Relaxed structures from a DFT study of Re on Mg's site in MgAl2O4 (Fd-3m)

They can include metastable forms and reference structures, such as a clean host or a free molecule. Learned potentials proposed many of the starting structures, and made any amorphous part.

A periodic cell (Al24Mg11O48Re, charge +3, atomic moments summing to 1.9 μB), relaxed in r2SCAN:
84
Lattice="-8.0847 -4.0424 4.0424 -4.0424 4.0424 8.0847 -4.0424 8.0847 -4.0424" pbc="T T T"
Al -4.034 5.947 -2.023
O -5.911 6.194 -1.935
O -4.119 6.206 -0.151
O -5.914 7.991 -0.145
Al -2.116 2.01 0.001
O -10.047 3.968 -0.046
Al -7.985 4.049 -0.001
Al -6.036 6.074 -0.019
O -3.955 1.895 0.119
O -6.137 4.172 0.097
O -7.971 5.959 0.101
Mg -7.079 1.01 1.019
Re -11.122 5.057 1.004
Mg -7.072 9.094 1.002
O -3.952 0.113 1.906
O -10.215 1.891 1.909
O -2.11 1.892 1.898
O -7.98 4.175 1.889
O -6.135 5.964 1.883
Al -2.111 -0.004 2.014
Al -4.058 2.024 2.025
Al -6.035 4.042 2.017
Al -7.986 6.066 2.009
O -5.963 2.141 2.127
O -4.139 3.925 2.112
O -12.172 3.97 2.079
O -10.044 6.125 2.071
O -8.222 7.944 2.11
O -8.18 -0.149 2.157
Mg -5.059 -0.995 3.015
Mg -9.088 3.044 3.035
Mg -5.031 7.051 3.029
O -9.963 -0.149 3.942
O -4.15 2.13 3.928
O -5.943 3.954 3.918
O -8.231 6.147 3.894
O -10.014 7.944 3.901
O -8.146 -1.956 3.975
Al -8.084 0.106 4.036
Al -6.057 2.051 4.027
Al -4.042 4.034 4.015
Al -8.093 8.05 4.029
Al -12.124 4.049 4.139
O -10.232 4.176 4.143
Al -10.114 6.068 4.143
O -6.186 0.106 4.158
O -7.97 1.948 4.153
O -12.021 5.958 4.151
O -6.176 8.134 4.156
O -7.968 9.977 4.156
Mg -11.103 1.009 5.043
Mg -7.073 5.05 5.049
Mg -11.121 9.094 5.052
O -7.964 0.103 5.934
O -6.182 1.945 5.939
O -7.967 8.133 5.947
O -12.026 4.172 5.987
O -3.916 4.155 5.966
O -10.241 5.964 5.992
Al -6.067 0.103 6.056
Al -8.093 2.051 6.066
Al -10.105 4.042 6.087
Al -12.143 6.074 6.088
Al -6.05 8.043 6.072
O -9.994 2.142 6.158
O -8.205 3.955 6.179
O -5.916 6.138 6.205
O -14.059 6.194 6.211
O -12.269 7.991 6.209
Mg -9.106 -0.995 7.064
Mg -5.059 3.025 7.063
Mg -9.093 7.052 7.094
O -8.192 2.129 7.972
O -10.009 3.926 7.983
O -12.275 6.207 8.004
Al -10.096 2.025 8.063
Al -8.106 4.032 8.081
Al -14.148 5.951 8.089
O -10.217 0.113 8.168
O -12.002 1.897 8.165
O -6.155 4.155 8.206
Al -10.109 -0.004 10.008
O -10.224 1.891 10.012
Al -12.121 2.011 10.004

A periodic cell (Al24Mg11O48Re, charge +1), relaxed in r2SCAN:
84
Lattice="-8.0847 -4.0424 4.0424 -4.0424 4.0424 8.0847 -4.0424 8.0847 -4.0424" pbc="T T T"
Al -4.046 6.018 -2.017
O -5.952 6.171 -1.912
O -9.963 3.898 -0.142
O -4.15 6.172 -0.112
O -5.953 7.972 -0.113
Al -2.067 2.026 -0.011
Al -8.039 4.034 -0.008
Al -6.058 6.062 -0.003
O -3.943 1.906 0.11
O -6.16 4.153 0.109
O -7.979 5.947 0.111
Mg -7.068 1.009 1.008
Re -11.121 5.055 1.003
Mg -7.073 9.094 1.007
O -3.941 0.111 1.907
O -10.219 1.916 1.903
O -2.12 1.904 1.901
O -7.978 4.158 1.902
O -6.16 5.951 1.906
Al -2.063 -0.007 2.022
Al -4.045 2.022 2.021
Al -6.055 4.038 2.022
Al -8.039 6.067 2.024
O -8.196 -0.109 2.125
O -5.954 2.131 2.131
O -4.148 3.926 2.127
O -8.192 7.974 2.13
O -12.265 3.898 2.159
O -9.963 6.202 2.159
Mg -5.048 -1.006 3.023
Mg -9.09 3.031 3.032
Mg -5.048 7.069 3.028
O -8.23 -1.876 3.894
O -9.998 -0.109 3.927
O -4.151 2.129 3.93
O -5.948 3.933 3.929
O -8.193 6.171 3.93
O -9.993 7.974 3.929
Al -8.091 0.048 4.031
Al -6.06 2.025 4.037
Al -4.042 4.038 4.034
Al -8.084 8.079 4.038
Al -12.131 4.036 4.083
O -10.22 4.157 4.144
O -12.012 5.949 4.142
Al -10.098 6.067 4.084
O -6.179 0.099 4.153
O -7.972 1.924 4.151
O -6.173 8.179 4.15
O -7.968 10.001 4.154
Mg -7.073 5.047 5.05
Mg -11.116 9.094 5.049
Mg -11.115 1.009 5.054
O -7.969 0.099 5.944
O -6.175 1.921 5.948
O -7.973 8.18 5.949
O -12.015 4.152 5.963
O -3.925 4.156 5.96
O -10.216 5.951 5.963
Al -6.057 0.043 6.064
Al -8.086 2.025 6.063
Al -10.102 4.038 6.068
Al -12.125 6.062 6.064
Al -6.062 8.08 6.061
O -9.992 2.131 6.168
O -8.195 3.934 6.174
O -14.034 6.171 6.17
O -5.954 6.172 6.168
O -12.233 7.972 6.17
Mg -9.1 -1.005 7.074
Mg -5.057 3.027 7.065
Mg -9.094 7.07 7.075
O -8.192 2.128 7.971
O -9.995 3.926 7.975
O -12.234 6.17 7.972
Al -10.101 2.021 8.077
Al -8.088 4.037 8.081
Al -14.139 6.018 8.077
O -10.216 0.111 8.182
O -12.013 1.907 8.18
O -6.162 4.157 8.195
O -10.221 1.904 10.004
Al -10.098 -0.006 10.06
Al -12.133 2.026 10.055

A periodic cell (Al24Mg11O48Re, charge +1, atomic moments summing to 1.8 μB), relaxed in r2SCAN:
84
Lattice="-8.0847 -4.0424 4.0424 -4.0424 4.0424 8.0847 -4.0424 8.0847 -4.0424" pbc="T T T"
Al -4.056 6.025 -2.036
O -5.958 6.164 -1.924
O -9.864 3.93 -0.09
O -4.141 6.199 -0.143
O -5.955 7.979 -0.118
Al -2.112 2.024 -0.002
Al -7.99 4.033 -0.001
Al -6.043 6.069 -0.011
O -3.976 1.904 0.111
O -6.125 4.156 0.109
O -7.936 5.951 0.106
Mg -7.063 0.995 1.026
Re -11.108 5.057 0.99
Mg -7.059 9.11 1.011
O -3.971 0.102 1.91
O -10.221 1.925 1.9
O -2.17 1.904 1.91
O -7.93 4.158 1.912
O -6.127 5.959 1.905
Al -2.102 -0.008 2.012
Al -4.065 2.017 2.03
Al -6.037 4.041 2.031
Al -7.996 6.072 2.018
O -8.199 -0.126 2.149
O -5.959 2.131 2.143
O -12.349 3.942 2.097
O -4.147 3.926 2.139
O -9.873 6.171 2.109
O -8.172 7.986 2.128
Mg -5.052 -1.024 3.046
Mg -9.082 3.045 3.019
Mg -5.028 7.074 3.037
O -10.023 -0.101 3.927
O -4.159 2.124 3.941
O -5.944 3.933 3.942
O -8.175 6.175 3.928
O -9.986 7.962 3.909
O -8.324 -1.912 3.95
Al -8.116 0.046 4.046
Al -6.068 2.027 4.044
Al -4.041 4.029 4.047
Al -8.069 8.082 4.031
Al -12.138 4.054 4.06
O -10.226 4.159 4.126
O -12.003 5.958 4.129
Al -10.082 6.061 4.065
O -7.95 10.011 4.146
O -6.195 0.092 4.158
O -7.981 1.923 4.156
O -6.158 8.183 4.154
Mg -11.139 1.019 5.049
Mg -11.114 9.088 5.03
Mg -7.077 5.039 5.054
O -7.965 0.093 5.949
O -12.019 4.158 5.945
O -10.21 5.947 5.945
O -7.975 8.186 5.938
O -6.18 1.921 5.954
O -3.916 4.15 5.977
Al -6.041 0.045 6.058
Al -8.096 2.022 6.066
Al -10.111 4.031 6.057
Al -12.111 6.066 6.059
Al -6.069 8.08 6.065
O -10.007 2.123 6.167
O -8.212 3.929 6.168
O -14.024 6.188 6.187
O -5.969 6.172 6.172
O -12.214 7.97 6.17
Mg -9.113 -1.017 7.059
Mg -5.066 3.039 7.079
Mg -9.095 7.068 7.057
O -8.209 2.122 7.971
O -10.015 3.917 7.969
O -12.207 6.161 7.972
Al -10.112 2.015 8.08
Al -8.115 4.032 8.078
Al -14.111 6.017 8.083
O -10.214 0.104 8.195
O -12.017 1.899 8.198
O -6.216 4.149 8.186
O -10.229 1.902 10.017
Al -10.082 0.001 10.074
Al -12.146 2.013 10.077

A periodic cell (Al24Mg11O48Re, charge +1, atomic moments summing to 3.7 μB), relaxed in r2SCAN:
84
Lattice="-8.0847 -4.0424 4.0424 -4.0424 4.0424 8.0847 -4.0424 8.0847 -4.0424" pbc="T T T"
Al -2.025 4.025 -2.01
Al -4.062 5.984 -2.044
O -5.976 6.137 -1.926
O -4.148 6.18 -0.147
O -5.947 7.971 -0.141
Al -2.101 2.041 0.017
O -9.888 3.826 -0.042
Al -7.998 4.009 0.004
Al -6.051 6.053 -0.023
O -3.969 1.911 0.121
O -6.133 4.146 0.111
O -7.95 5.939 0.099
Mg -7.055 0.994 1.04
Re -11.107 5.043 0.992
Mg -7.05 9.107 0.993
O -3.972 0.105 1.916
O -10.219 1.882 1.904
O -2.159 1.897 1.919
O -7.943 4.163 1.908
O -6.131 5.962 1.892
Al -2.102 -0.029 2.005
Al -4.06 2.024 2.038
O -12.328 3.839 2.041
Al -6.038 4.049 2.03
Al -8.005 6.084 2
O -9.904 6.268 2.048
O -5.957 2.146 2.146
O -4.141 3.937 2.142
O -8.159 7.996 2.119
O -8.194 -0.122 2.156
Mg -9.098 3.042 3.001
Mg -5.021 7.063 3.029
Mg -5.063 -1.012 3.061
O -10.032 -0.089 3.933
O -4.153 2.14 3.946
O -5.939 3.954 3.941
O -8.194 6.163 3.902
O -9.992 7.966 3.906
O -8.291 -1.816 4.018
Al -6.066 2.052 4.046
Al -12.139 4.032 4.049
Al -8.072 8.068 4.019
Al -8.115 0.082 4.056
Al -4.035 4.04 4.05
O -10.234 4.167 4.105
O -12.009 5.944 4.112
Al -10.094 6.071 4.051
O -7.954 9.967 4.139
O -6.188 0.143 4.152
O -7.984 1.954 4.156
O -6.155 8.148 4.157
Mg -11.134 9.076 5.029
Mg -11.137 1.028 5.053
Mg -7.077 5.054 5.056
O -12.017 4.148 5.933
O -10.218 5.947 5.933
O -7.979 8.151 5.932
O -7.969 0.142 5.958
O -6.175 1.953 5.957
O -3.907 4.162 5.995
Al -14.126 8.068 6.035
Al -6.039 0.081 6.051
Al -8.093 2.046 6.07
Al -10.112 4.037 6.057
Al -12.116 6.051 6.058
O -10.007 2.138 6.169
O -8.214 3.948 6.171
O -14.021 6.169 6.181
O -5.949 6.16 6.198
O -12.23 7.961 6.181
Mg -9.101 -1.006 7.046
Mg -5.048 3.041 7.1
Mg -9.104 7.055 7.063
O -8.207 2.137 7.977
O -10.013 3.925 7.976
O -12.195 6.132 7.969
Al -10.105 2.022 8.085
Al -8.114 4.044 8.084
Al -14.11 5.976 8.085
O -10.207 0.108 8.198
O -12.007 1.905 8.207
O -6.206 4.16 8.192
O -10.225 1.893 10.035
Al -12.135 2.027 10.088

A periodic cell (Al24Mg11O48Re, charge -1, atomic moments summing to 3.6 μB), relaxed in r2SCAN:
84
Lattice="-8.0847 -4.0424 4.0424 -4.0424 4.0424 8.0847 -4.0424 8.0847 -4.0424" pbc="T T T"
Al -4.067 5.99 -1.976
Al -6.202 8.001 -1.956
O -5.997 6.1 -1.866
O -10.026 3.888 -0.175
O -4.179 6.106 -0.064
O -6.003 7.914 -0.063
Al -8.145 4.041 -0.009
Al -6.112 6.022 0.022
O -3.945 1.881 0.13
Al -1.968 1.883 0.126
O -6.223 4.124 0.113
O -8.03 5.94 0.111
Re -11.598 5.156 0.9
Mg -7.054 1.051 0.958
Mg -7.13 9.095 0.981
O -10.242 1.876 1.946
O -8.012 4.153 1.905
O -6.219 5.941 1.915
O -8.205 -0.021 2.032
O -4.074 0.047 1.961
O -2.282 1.819 2.032
Al -4.115 1.985 2.044
Al -6.095 4.049 2.017
Al -8.135 6.06 2.022
Al -10.064 -0.037 2.051
O -5.988 2.161 2.136
O -4.182 3.93 2.092
O -12.316 3.81 2.232
O -10.011 6.242 2.164
O -8.18 7.983 2.173
Mg -9.136 3.056 3.013
Mg -5.083 7.065 3.013
Mg -5.282 -1.091 3.101
O -7.319 -1.567 3.581
O -4.169 2.191 3.942
O -5.953 3.993 3.924
O -9.86 -0.205 3.983
Al -7.959 0.095 3.993
Al -4.018 4.051 3.989
Al -10.138 6.07 4.037
O -8.209 6.159 3.958
O -9.998 7.993 3.972
O -7.955 1.979 4.139
Al -6.035 2.122 4.092
Al -12.164 4.002 4.083
O -10.25 4.151 4.149
Al -8.091 8.06 4.069
O -6.033 0.319 4.225
O -12.048 5.929 4.153
O -6.189 8.157 4.175
O -7.993 9.959 4.195
Mg -11.076 0.938 5.029
Mg -11.173 9.108 5.038
Mg -7.043 5.086 5.1
O -7.923 0.166 5.925
O -3.888 4.171 5.893
O -6.154 2.023 6.011
Al -8.055 2.066 6.044
Al -10.113 4.044 6.039
O -12.036 4.137 5.957
O -10.243 5.948 5.953
O -7.949 8.13 6.005
Al -6.032 0.078 6.093
O -9.987 2.134 6.102
Al -12.155 6.048 6.053
O -12.242 7.936 6.148
O -8.213 3.965 6.162
O -14.061 6.129 6.15
O -5.82 6.119 6.254
Mg -9.051 -1.082 6.945
Mg -4.997 3.135 7.148
Mg -9.121 7.043 7.099
O -8.209 2.114 7.905
O -10.025 3.923 7.929
Al -10.076 1.964 7.974
O -12.27 6.166 7.961
O -10.204 0.046 8.069
O -11.996 1.912 8.123
Al -8.154 4.011 8.11
Al -14.175 6.046 8.089
O -6.32 4.017 8.274
O -10.082 1.831 9.778
Al -10.088 -0.037 10.022
Al -12.004 2.062 10.005

A periodic cell (Al24Mg11O48Re, charge -3, atomic moments summing to 1.8 μB), relaxed in r2SCAN:
84
Lattice="-8.0847 -4.0424 4.0424 -4.0424 4.0424 8.0847 -4.0424 8.0847 -4.0424" pbc="T T T"
Al -4.041 6.084 -2.027
Al -6.097 8.049 -1.995
O -5.971 6.129 -1.916
O -9.953 3.879 -0.163
O -4.153 6.139 -0.093
O -5.984 7.944 -0.082
Al -2.052 1.933 -0.007
Al -8.076 4.022 -0.025
O -6.118 4.151 0.048
Al -6.057 6.04 -0.024
O -3.954 1.897 0.127
O -7.925 5.915 0.1
Re -11.118 5.88 1.005
Mg -7.132 9.093 0.995
Mg -7.092 1.029 1.101
O -7.807 4.057 1.844
O -10.2 1.902 1.923
O -2.182 1.861 1.916
Al -5.983 4.048 1.949
O -6.147 5.951 1.894
Al -10.093 -0.019 2.03
O -4.023 0.079 2.008
Al -4.047 1.988 2.039
Al -8.053 5.989 2.023
O -5.907 2.194 2.087
O -4.092 3.954 2.075
O -8.237 7.909 2.108
O -8.179 -0.186 2.173
O -12.285 3.879 2.169
O -9.729 5.443 2.393
Mg -9.197 3.274 2.925
Mg -5.073 7.055 3.058
Mg -5.242 -1.082 3.214
O -8.462 -2.663 3.66
O -9.949 -0.186 3.943
O -4.114 2.183 3.891
O -5.89 4.025 3.875
O -10.015 7.909 3.886
Al -6.065 2.205 4.048
Al -12.148 4.023 4.047
Al -3.936 4.031 3.956
O -8.123 6.201 4
Al -8.098 8.074 4.024
Al -7.99 0.051 4.133
O -6.105 0.45 4.07
O -8.005 2.11 4.118
Al -10.1 5.989 4.069
O -6.17 8.215 4.15
O -7.985 9.987 4.137
O -12.023 5.915 4.197
O -10.278 4.057 4.315
Mg -11.022 1.03 5.031
Mg -7.075 5.01 5.047
Mg -11.128 9.093 4.991
O -3.854 4.045 5.777
Al -6.157 0.06 5.965
O -8.053 0.45 6.018
O -6.14 2.102 5.982
O -12.074 4.151 6.004
O -10.229 5.951 5.975
Al -14.118 8.049 6.026
O -7.973 8.215 5.952
Al -8.074 2.205 6.057
Al -10.174 4.048 6.139
Al -12.146 6.04 6.066
O -6.024 6.192 6.098
O -12.204 7.944 6.139
O -10.036 2.194 6.216
O -8.248 4.025 6.233
O -14.039 6.129 6.152
Mg -8.91 -1.082 6.881
Mg -9.065 7.055 7.049
Mg -4.945 3.276 7.177
O -8.231 2.183 8.008
O -10.048 3.954 8.03
O -12.216 6.139 7.969
O -10.114 0.079 8.1
Al -10.083 1.988 8.076
Al -14.15 6.084 8.081
O -11.995 1.897 8.168
Al -8.166 4.031 8.186
O -6.346 4.045 8.269
O -10.206 1.861 9.94
Al -12.129 1.933 10.071

A periodic cell (Al24Mg11O48Re, charge +5), relaxed in r2SCAN:
84
Lattice="-8.0847 -4.0424 4.0424 -4.0424 4.0424 8.0847 -4.0424 8.0847 -4.0424" pbc="T T T"
Al -4.036 5.867 -1.981
Al -6.113 7.984 -2.016
O -5.912 6.152 -1.905
O -5.886 8.005 -0.151
Al -2.066 1.991 -0.087
O -4.123 6.175 -0.098
Al -7.946 4.075 0.012
Al -6.025 6.064 0.002
O -10.466 4.129 0.122
O -6.132 4.165 0.116
O -7.98 5.969 0.102
O -3.85 1.91 0.221
Mg -7.156 1.027 0.976
Mg -7.095 9.093 0.996
Re -11.469 5.165 1.132
O -10.238 1.84 1.919
O -8.031 4.211 1.877
O -6.144 5.97 1.886
O -3.865 0.183 1.954
Al -4.28 2.008 2.025
Al -6.064 4.068 2.021
O -10.267 6.07 2.013
Al -7.969 6.075 2
O -8.206 -0.137 2.118
O -6.067 2.159 2.112
O -4.134 3.875 2.086
O -8.283 7.921 2.089
O -12.038 3.796 2.152
Mg -5.074 -0.985 3.013
Mg -9.151 3.077 3.017
Mg -5.051 7.044 3.036
O -7.992 -1.919 3.802
O -4.154 2.128 3.881
O -5.942 3.973 3.889
O -8.298 6.132 3.861
O -10.068 7.917 3.879
O -9.933 -0.195 3.957
Al -8.082 0.186 3.991
Al -6.1 2.095 4.033
Al -4.038 4.039 3.979
Al -8.136 8.023 4.031
O -6.194 0.163 4.134
O -8 2.008 4.143
O -6.222 8.102 4.141
Al -12.118 4.02 4.24
O -10.247 4.194 4.213
O -12.032 5.957 4.227
O -8.016 9.927 4.18
Al -10.138 6.071 4.254
Mg -7.094 5.048 5.015
Mg -11.068 0.993 5.07
Mg -11.14 9.078 5.076
O -9.338 -2.355 5.746
O -7.956 0.157 5.902
O -6.189 1.999 5.924
O -3.928 4.165 5.912
Al -6.085 0.188 6.04
O -7.979 8.075 5.96
Al -8.101 2.1 6.057
Al -10.104 4.066 6.144
O -12.04 4.199 6.064
O -10.269 5.995 6.079
Al -12.192 6.092 6.141
Al -6.06 8.016 6.053
O -9.986 2.172 6.173
O -8.197 4.004 6.214
O -5.909 6.12 6.168
O -14.127 6.234 6.252
O -12.348 8.021 6.264
Mg -5.019 3.013 7.036
Mg -8.985 -0.929 7.115
Mg -9.059 7.027 7.163
O -8.175 2.142 7.983
O -9.975 3.959 8.034
O -12.385 6.282 8.046
O -10.213 0.099 8.121
O -11.986 1.9 8.118
Al -10.083 2.039 8.052
Al -8.073 4.023 8.092
Al -14.218 5.899 8.105
O -6.106 4.131 8.211
Al -10.149 0.012 9.949
Al -12.105 2.024 9.928
O -10.209 1.898 9.965

A periodic cell (Al24Mg11O48Re, charge -2, atomic moments summing to 2.8 μB), relaxed in r2SCAN:
84
Lattice="-8.0847 -4.0424 4.0424 -4.0424 4.0424 8.0847 -4.0424 8.0847 -4.0424" pbc="T T T"
Al -4.071 6.003 -1.986
O -6.008 6.09 -1.863
O -9.967 3.891 -0.172
O -4.182 6.107 -0.065
O -6.014 7.912 -0.054
Al -8.134 4.04 -0.009
Al -6.108 6.023 0.024
O -3.972 1.879 0.13
Al -2.006 1.887 0.122
O -6.212 4.123 0.116
O -8.01 5.94 0.113
Re -11.781 5.183 0.866
Mg -7.054 1.038 0.97
Mg -7.126 9.112 0.982
O -10.241 1.888 1.944
O -7.992 4.151 1.911
O -6.206 5.942 1.919
Al -10.063 -0.028 2.048
O -8.215 -0.018 2.035
O -4.119 0.033 1.973
Al -6.093 4.048 2.022
Al -8.125 6.063 2.023
Al -2.187 -0.088 2.09
O -2.34 1.802 2.056
Al -4.143 1.97 2.052
O -5.999 2.161 2.143
O -4.188 3.926 2.087
Al -10.06 8.156 2.055
O -12.347 3.803 2.239
O -9.954 6.24 2.164
O -8.157 7.994 2.177
Mg -9.129 3.058 3.007
Mg -5.078 7.07 3.021
Mg -5.31 -1.119 3.131
O -7.306 -1.556 3.57
O -4.179 2.187 3.941
O -5.949 3.995 3.921
O -9.884 -0.177 3.972
Al -7.966 0.079 4.019
Al -3.996 4.04 3.976
Al -10.13 6.065 4.012
O -8.187 6.164 3.969
O -9.987 7.99 3.973
O -7.949 1.985 4.144
Al -6.034 2.128 4.115
Al -12.168 4.011 4.072
O -10.248 4.147 4.142
Al -8.078 8.064 4.067
O -6.027 0.325 4.241
O -12.04 5.928 4.169
O -6.177 8.169 4.176
O -7.986 9.947 4.194
Mg -11.083 0.945 5.034
Mg -11.17 9.11 5.02
Mg -7.042 5.076 5.1
O -3.869 4.152 5.843
O -7.906 0.214 5.943
O -10.231 5.939 5.946
O -6.129 2.057 6.029
Al -10.116 4.04 6.034
O -12.034 4.131 5.952
O -7.948 8.139 6.006
O -9.989 2.138 6.097
Al -8.036 2.079 6.052
Al -12.142 6.049 6.051
O -12.217 7.932 6.139
O -8.221 3.968 6.163
O -14.048 6.131 6.152
O -5.841 6.131 6.23
Mg -8.998 -1.141 6.863
Mg -9.125 7.048 7.088
Mg -4.945 3.219 7.205
O -8.222 2.115 7.906
O -10.039 3.915 7.926
O -10.178 0.028 8.034
Al -10.076 1.94 7.967
O -12.244 6.153 7.956
O -11.989 1.906 8.118
Al -8.184 4.002 8.123
Al -14.168 6.073 8.091
O -6.38 3.992 8.29
O -10.075 1.815 9.771
Al -10.072 -0.04 10.031
Al -12.011 2.036 10.023

A periodic cell (Al24Mg11O48Re, atomic moments summing to 4.5 μB), relaxed in r2SCAN:
84
Lattice="-8.0847 -4.0424 4.0424 -4.0424 4.0424 8.0847 -4.0424 8.0847 -4.0424" pbc="T T T"
Al -4.065 6.016 -2.01
O -5.984 6.143 -1.898
O -9.919 3.847 -0.203
O -4.171 6.145 -0.089
O -5.983 7.954 -0.089
Al -2.071 2.028 -0.018
Al -8.052 4.022 -0.018
Al -6.074 6.05 0.005
O -3.958 1.9 0.11
O -6.168 4.138 0.11
O -7.977 5.939 0.116
Mg -7.064 1.006 1.003
Re -11.133 5.049 1.015
Mg -7.086 9.099 1
O -3.968 0.091 1.919
O -10.231 1.901 1.899
O -2.156 1.893 1.903
O -7.97 4.154 1.903
O -6.167 5.945 1.915
Al -2.079 -0.026 2.038
Al -4.06 2.01 2.022
Al -6.066 4.034 2.019
Al -8.05 6.073 2.032
O -8.209 -0.093 2.099
O -5.961 2.13 2.128
O -4.16 3.92 2.124
O -8.178 7.995 2.139
O -12.334 3.838 2.214
O -9.916 6.261 2.207
Mg -9.128 3.054 3
Mg -5.057 7.068 3.028
Mg -5.093 -1.043 3.056
O -8.283 -1.827 3.838
O -10.026 -0.095 3.918
O -4.162 2.127 3.925
O -5.954 3.933 3.924
O -8.18 6.179 3.949
O -9.99 7.993 3.948
Al -8.107 0.048 4.019
Al -6.07 2.032 4.038
Al -4.041 4.03 4.025
Al -8.086 8.085 4.043
O -7.987 1.94 4.14
Al -12.147 4.02 4.08
Al -10.096 6.073 4.077
O -6.176 8.18 4.145
O -6.187 0.129 4.154
O -10.226 4.153 4.158
O -12.012 5.939 4.153
O -7.973 9.988 4.155
Mg -7.08 5.035 5.047
Mg -11.129 9.097 5.041
Mg -11.124 1.004 5.064
O -7.973 0.13 5.939
O -3.926 4.15 5.929
O -6.172 1.941 5.955
O -12.018 4.139 5.962
O -10.214 5.944 5.961
O -7.983 8.178 5.953
Al -6.052 0.05 6.075
Al -8.089 2.033 6.057
Al -10.108 4.034 6.062
O -14.029 6.146 6.146
Al -12.125 6.051 6.055
O -5.979 6.176 6.147
O -12.218 7.955 6.146
Al -6.073 8.083 6.053
O -9.999 2.129 6.165
O -8.202 3.933 6.173
Mg -9.069 -1.044 7.033
Mg -5.032 3.06 7.095
Mg -9.101 7.067 7.071
O -8.201 2.128 7.966
O -10.002 3.921 7.968
O -12.219 6.147 7.958
Al -10.104 2.01 8.067
Al -8.101 4.031 8.085
Al -14.139 6.021 8.065
O -10.207 0.092 8.159
O -12.016 1.9 8.168
O -6.197 4.15 8.202
O -10.223 1.895 9.97
Al -10.09 -0.024 10.051
Al -12.143 2.028 10.054

A periodic cell (Al24Mg11O48Re, charge +2, atomic moments summing to 1 μB), relaxed in r2SCAN:
84
Lattice="-8.0847 -4.0424 4.0424 -4.0424 4.0424 8.0847 -4.0424 8.0847 -4.0424" pbc="T T T"
Al -4.035 6.003 -2.022
O -5.928 6.192 -1.921
O -9.994 3.954 -0.097
O -4.131 6.197 -0.131
O -5.936 7.987 -0.121
Al -2.097 2.018 -0.011
Al -8.006 4.05 -0.008
Al -6.043 6.073 -0.007
O -3.948 1.903 0.116
O -6.144 4.168 0.104
O -7.971 5.959 0.113
Mg -7.075 1.012 1.015
Re -11.12 5.074 1.005
Mg -7.071 9.1 1.013
O -3.943 0.116 1.907
O -10.213 1.909 1.91
O -2.111 1.903 1.896
O -7.974 4.166 1.895
O -6.142 5.959 1.898
Al -2.089 0.001 2.027
Al -4.052 2.027 2.025
Al -6.04 4.041 2.021
Al -8.003 6.066 2.026
O -8.187 -0.131 2.144
O -5.958 2.137 2.131
O -12.221 3.948 2.127
O -4.138 3.929 2.12
O -9.989 6.149 2.124
O -8.205 7.957 2.123
Mg -5.048 -0.998 3.019
Mg -9.082 3.038 3.04
Mg -5.038 7.067 3.031
O -8.194 -1.926 3.925
O -9.979 -0.132 3.934
O -4.148 2.131 3.932
O -5.943 3.941 3.925
O -8.203 6.163 3.919
O -9.999 7.955 3.914
Al -8.084 0.065 4.038
Al -6.056 2.035 4.034
Al -4.039 4.038 4.025
Al -8.083 8.069 4.037
Al -12.131 4.049 4.116
O -10.227 4.166 4.147
O -12.008 5.959 4.147
Al -10.095 6.065 4.119
O -6.179 0.1 4.156
O -7.969 1.926 4.153
O -6.17 8.172 4.153
O -7.967 9.996 4.155
Mg -11.106 1.012 5.048
Mg -11.109 9.098 5.05
Mg -7.069 5.045 5.052
O -7.964 0.097 5.942
O -6.175 1.921 5.946
O -12.018 4.168 5.977
O -3.916 4.156 5.965
O -10.224 5.959 5.98
O -7.969 8.172 5.951
Al -6.061 0.06 6.058
Al -8.087 2.035 6.065
Al -10.1 4.041 6.082
Al -12.128 6.074 6.079
Al -6.056 8.068 6.066
O -9.99 2.137 6.164
O -8.196 3.942 6.178
O -14.043 6.194 6.195
O -5.938 6.16 6.184
O -12.243 7.986 6.186
Mg -9.104 -0.996 7.074
Mg -5.061 3.025 7.06
Mg -9.09 7.066 7.084
O -8.189 2.13 7.973
O -10.002 3.929 7.983
O -12.254 6.198 7.991
Al -10.097 2.026 8.07
Al -8.097 4.037 8.082
Al -14.143 6.004 8.089
O -10.214 0.116 8.179
O -12.007 1.904 8.174
O -6.156 4.156 8.206
Al -10.096 0.004 10.036
O -10.225 1.905 10.008
Al -12.132 2.017 10.026
